Relaxed structures: Ta2GaC

In Ta2GaC, one Ta atom in 16 was replaced by Sc, Mn or Mo. All runs used one cell of 32 atoms, in which the atoms and the lattice relaxed.

Sc substituting for Ta in Ta2GaC (P63/mmc), 1 in 16, relaxed in r2SCAN:
{"group": "P3m1", "cell": {"a": 6.224, "c": 13.594}, "sites": [["C", "1b", "1/3", "2/3", 0.0003], ["C", "1b", "1/3", "2/3", 0.4997], ["C", "3d", 0.3328, 0.1664, 0.0004], ["C", "3d", 0.3358, 0.1679, 0.4991], ["Ga", "1a", 0, 0, 0.2497], ["Ga", "1c", "2/3", "1/3", 0.749], ["Ga", "3d", 0.0039, 0.502, 0.2495], ["Ga", "3d", 0.172, 0.3441, 0.7514], ["Sc", "1a", 0, 0, 0.5967], ["Ta", "1a", 0, 0, 0.9077], ["Ta", "1c", "2/3", "1/3", 0.092], ["Ta", "1c", "2/3", "1/3", 0.4052], ["Ta", "3d", 0.166, 0.332, 0.4092], ["Ta", "3d", 0.1664, 0.3328, 0.0907], ["Ta", "3d", 0.5005, 0.001, 0.9108], ["Ta", "3d", 0.5017, 0.0034, 0.5887]]}

Sc substituting for Ta in Ta2GaC (P63/mmc), 1 in 16, relaxed in PBEsol:
{"group": "P3m1", "cell": {"a": 6.195, "c": 13.536}, "sites": [["C", "1b", "1/3", "2/3", 0.0003], ["C", "1b", "1/3", "2/3", 0.4997], ["C", "3d", 0.3328, 0.1664, 0.0004], ["C", "3d", 0.3353, 0.1676, 0.4992], ["Ga", "1a", 0, 0, 0.2496], ["Ga", "1c", "2/3", "1/3", 0.7492], ["Ga", "3d", 0.0032, 0.5016, 0.2494], ["Ga", "3d", 0.1713, 0.3426, 0.7513], ["Sc", "1a", 0, 0, 0.5959], ["Ta", "1a", 0, 0, 0.9084], ["Ta", "1c", "2/3", "1/3", 0.0916], ["Ta", "1c", "2/3", "1/3", 0.4059], ["Ta", "3d", 0.166, 0.332, 0.4094], ["Ta", "3d", 0.1665, 0.333, 0.0905], ["Ta", "3d", 0.5004, 0.0008, 0.9109], ["Ta", "3d", 0.5015, 0.003, 0.5886]]}

Sc substituting for Ta in Ta2GaC (P63/mmc), 1 in 16, relaxed in r2SCAN+rVV10:
{"group": "P3m1", "cell": {"a": 6.207, "c": 13.565}, "sites": [["C", "1b", "1/3", "2/3", 0.0003], ["C", "1b", "1/3", "2/3", 0.4997], ["C", "3d", 0.3328, 0.1664, 0.0004], ["C", "3d", 0.3357, 0.1679, 0.4991], ["Ga", "1a", 0, 0, 0.2498], ["Ga", "1c", "2/3", "1/3", 0.749], ["Ga", "3d", 0.0038, 0.5019, 0.2495], ["Ga", "3d", 0.1718, 0.3437, 0.7514], ["Sc", "1a", 0, 0, 0.5968], ["Ta", "1a", 0, 0, 0.9075], ["Ta", "1c", "2/3", "1/3", 0.0922], ["Ta", "1c", "2/3", "1/3", 0.4051], ["Ta", "3d", 0.166, 0.332, 0.409], ["Ta", "3d", 0.1664, 0.3329, 0.0909], ["Ta", "3d", 0.5005, 0.001, 0.9106], ["Ta", "3d", 0.5017, 0.0033, 0.589]]}

Sc substituting for Ta in Ta2GaC (P63/mmc), 1 in 16, relaxed in HSE06:
{"group": "P3m1", "cell": {"a": 6.21, "c": 13.634}, "sites": [["C", "1b", "1/3", "2/3", 0.0002], ["C", "1b", "1/3", "2/3", 0.4998], ["C", "3d", 0.3329, 0.1664, 0.0004], ["C", "3d", 0.3357, 0.1678, 0.4992], ["Ga", "1a", 0, 0, 0.2496], ["Ga", "1c", "2/3", "1/3", 0.749], ["Ga", "3d", 0.0036, 0.5018, 0.2494], ["Ga", "3d", 0.1713, 0.3426, 0.7516], ["Sc", "1a", 0, 0, 0.5957], ["Ta", "1a", 0, 0, 0.9087], ["Ta", "1c", "2/3", "1/3", 0.0913], ["Ta", "1c", "2/3", "1/3", 0.4059], ["Ta", "3d", 0.166, 0.3321, 0.4099], ["Ta", "3d", 0.1664, 0.3329, 0.0899], ["Ta", "3d", 0.5005, 0.0011, 0.9115], ["Ta", "3d", 0.5018, 0.0035, 0.5881]]}

Mn substituting for Ta in Ta2GaC (P63/mmc), 1 in 16, spin-polarized, relaxed in r2SCAN:
{"group": "P3m1", "cell": {"a": 6.202, "c": 13.54}, "sites": [["C", "1b", "1/3", "2/3", 0.5018], ["C", "1b", "1/3", "2/3", 0.9997], ["C", "3d", 0.3333, 0.1667, 0.5023], ["C", "3d", 0.3352, 0.1676, 0.9995], ["Ga", "1a", 0, 0, 0.2503], ["Ga", "1c", "2/3", "1/3", 0.7489], ["Ga", "3d", 0.0037, 0.5019, 0.2504], ["Ga", "3d", 0.1605, 0.3211, 0.7482], ["Mn", "1a", 0, 0, 0.5898], ["Ta", "1a", 0, 0, 0.91], ["Ta", "1c", "2/3", "1/3", 0.0916], ["Ta", "1c", "2/3", "1/3", 0.4064], ["Ta", "3d", 0.0006, 0.5003, 0.908], ["Ta", "3d", 0.1659, 0.3318, 0.411], ["Ta", "3d", 0.1666, 0.3332, 0.0905], ["Ta", "3d", 0.5014, 0.0028, 0.5907]]}

Mn substituting for Ta in Ta2GaC (P63/mmc), 1 in 16, spin-polarized, relaxed in PBEsol:
{"group": "P3m1", "cell": {"a": 6.182, "c": 13.368}, "sites": [["C", "1b", "1/3", "2/3", 0.5022], ["C", "1b", "1/3", "2/3", 0.9989], ["C", "3d", 0.3327, 0.1663, 0.5036], ["C", "3d", 0.336, 0.168, 0.999], ["Ga", "1a", 0, 0, 0.2509], ["Ga", "1c", "2/3", "1/3", 0.7488], ["Ga", "3d", 0.0015, 0.5008, 0.2515], ["Ga", "3d", 0.1546, 0.3091, 0.7461], ["Mn", "1a", 0, 0, 0.5798], ["Ta", "1a", 0, 0, 0.9111], ["Ta", "1c", "2/3", "1/3", 0.0909], ["Ta", "1c", "2/3", "1/3", 0.4108], ["Ta", "3d", 0.0008, 0.5004, 0.5928], ["Ta", "3d", 0.0011, 0.5006, 0.9063], ["Ta", "3d", 0.1659, 0.3319, 0.4126], ["Ta", "3d", 0.1669, 0.3339, 0.0904]]}

Mn substituting for Ta in Ta2GaC (P63/mmc), 1 in 16, spin-polarized, relaxed in r2SCAN+rVV10:
{"group": "P3m1", "cell": {"a": 6.184, "c": 13.509}, "sites": [["C", "1b", "1/3", "2/3", 0.5017], ["C", "1b", "1/3", "2/3", 0.9996], ["C", "3d", 0.333, 0.1665, 0.5024], ["C", "3d", 0.3352, 0.1676, 0.9994], ["Ga", "1a", 0, 0, 0.2503], ["Ga", "1c", "2/3", "1/3", 0.7489], ["Ga", "3d", 0.0035, 0.5017, 0.2504], ["Ga", "3d", 0.1602, 0.3204, 0.7481], ["Mn", "1a", 0, 0, 0.5897], ["Ta", "1a", 0, 0, 0.9098], ["Ta", "1c", "2/3", "1/3", 0.0917], ["Ta", "1c", "2/3", "1/3", 0.4065], ["Ta", "3d", 0.0007, 0.5004, 0.9076], ["Ta", "3d", 0.166, 0.3319, 0.4107], ["Ta", "3d", 0.1666, 0.3332, 0.0908], ["Ta", "3d", 0.5013, 0.0025, 0.5911]]}

Mn substituting for Ta in Ta2GaC (P63/mmc), 1 in 16, spin-polarized, relaxed in HSE06:
{"group": "P3m1", "cell": {"a": 6.193, "c": 13.605}, "sites": [["C", "1b", "1/3", "2/3", 0.5012], ["C", "1b", "1/3", "2/3", 0.9998], ["C", "3d", 0.3345, 0.1673, 0.9999], ["C", "3d", 0.3348, 0.1674, 0.5013], ["Ga", "1a", 0, 0, 0.25], ["Ga", "1c", "2/3", "1/3", 0.7489], ["Ga", "3d", 0.0043, 0.5022, 0.2499], ["Ga", "3d", 0.1641, 0.3282, 0.7494], ["Mn", "1a", 0, 0, 0.5925], ["Ta", "1a", 0, 0, 0.9102], ["Ta", "1c", "2/3", "1/3", 0.0912], ["Ta", "1c", "2/3", "1/3", 0.4055], ["Ta", "3d", 0.1659, 0.3318, 0.4112], ["Ta", "3d", 0.1666, 0.3331, 0.0899], ["Ta", "3d", 0.5, 0, 0.9097], ["Ta", "3d", 0.5021, 0.0042, 0.5889]]}

Mo substituting for Ta in Ta2GaC (P63/mmc), 1 in 16, relaxed in r2SCAN:
{"group": "P3m1", "cell": {"a": 6.221, "c": 13.487}, "sites": [["C", "1b", "1/3", "2/3", 0.5007], ["C", "1b", "1/3", "2/3", 0.9994], ["C", "3d", 0.3347, 0.1673, 0.9997], ["C", "3d", 0.3373, 0.1687, 0.5009], ["Ga", "1a", 0, 0, 0.2504], ["Ga", "1c", "2/3", "1/3", 0.7496], ["Ga", "3d", 0.0021, 0.501, 0.2507], ["Ga", "3d", 0.1613, 0.3227, 0.7484], ["Mo", "1a", 0, 0, 0.5879], ["Ta", "1a", 0, 0, 0.911], ["Ta", "1c", "2/3", "1/3", 0.091], ["Ta", "1c", "2/3", "1/3", 0.4092], ["Ta", "3d", 0.0002, 0.5001, 0.9078], ["Ta", "3d", 0.0004, 0.5002, 0.5909], ["Ta", "3d", 0.1661, 0.3323, 0.411], ["Ta", "3d", 0.167, 0.334, 0.0908]]}

Mo substituting for Ta in Ta2GaC (P63/mmc), 1 in 16, relaxed in PBEsol:
{"group": "P3m1", "cell": {"a": 6.192, "c": 13.427}, "sites": [["C", "1b", "1/3", "2/3", 0.5007], ["C", "1b", "1/3", "2/3", 0.9994], ["C", "3d", 0.3347, 0.1673, 0.9997], ["C", "3d", 0.3362, 0.1681, 0.5011], ["Ga", "1a", 0, 0, 0.2504], ["Ga", "1c", "2/3", "1/3", 0.7497], ["Ga", "3d", 0.0016, 0.5008, 0.2506], ["Ga", "3d", 0.1616, 0.3231, 0.7484], ["Mo", "1a", 0, 0, 0.5873], ["Ta", "1a", 0, 0, 0.9109], ["Ta", "1c", "2/3", "1/3", 0.0908], ["Ta", "1c", "2/3", "1/3", 0.4096], ["Ta", "3d", 0.0003, 0.5002, 0.5909], ["Ta", "3d", 0.0003, 0.5002, 0.908], ["Ta", "3d", 0.1663, 0.3325, 0.4111], ["Ta", "3d", 0.1669, 0.3339, 0.0905]]}

Mo substituting for Ta in Ta2GaC (P63/mmc), 1 in 16, relaxed in r2SCAN+rVV10:
{"group": "P3m1", "cell": {"a": 6.203, "c": 13.461}, "sites": [["C", "1b", "1/3", "2/3", 0.5007], ["C", "1b", "1/3", "2/3", 0.9994], ["C", "3d", 0.3347, 0.1673, 0.9997], ["C", "3d", 0.3372, 0.1686, 0.5009], ["Ga", "1a", 0, 0, 0.2504], ["Ga", "1c", "2/3", "1/3", 0.7496], ["Ga", "3d", 0.002, 0.501, 0.2507], ["Ga", "3d", 0.1614, 0.3228, 0.7484], ["Mo", "1a", 0, 0, 0.5882], ["Ta", "1a", 0, 0, 0.9107], ["Ta", "1c", "2/3", "1/3", 0.0912], ["Ta", "1c", "2/3", "1/3", 0.409], ["Ta", "3d", 0.0003, 0.5001, 0.9075], ["Ta", "3d", 0.0004, 0.5002, 0.5912], ["Ta", "3d", 0.1662, 0.3323, 0.4107], ["Ta", "3d", 0.167, 0.334, 0.091]]}

Mo substituting for Ta in Ta2GaC (P63/mmc), 1 in 16, relaxed in HSE06:
{"group": "P3m1", "cell": {"a": 6.209, "c": 13.504}, "sites": [["C", "1b", "1/3", "2/3", 0.5007], ["C", "1b", "1/3", "2/3", 0.9994], ["C", "3d", 0.3347, 0.1674, 0.9997], ["C", "3d", 0.3374, 0.1687, 0.5011], ["Ga", "1a", 0, 0, 0.2504], ["Ga", "1c", "2/3", "1/3", 0.7496], ["Ga", "3d", 0.002, 0.501, 0.2507], ["Ga", "3d", 0.161, 0.322, 0.7482], ["Mo", "1a", 0, 0, 0.5865], ["Ta", "1a", 0, 0, 0.9117], ["Ta", "1c", "2/3", "1/3", 0.0902], ["Ta", "1c", "2/3", "1/3", 0.4102], ["Ta", "3d", 0.0003, 0.5001, 0.9084], ["Ta", "3d", 0.0004, 0.5002, 0.5904], ["Ta", "3d", 0.1662, 0.3323, 0.4119], ["Ta", "3d", 0.1671, 0.3342, 0.0901]]}
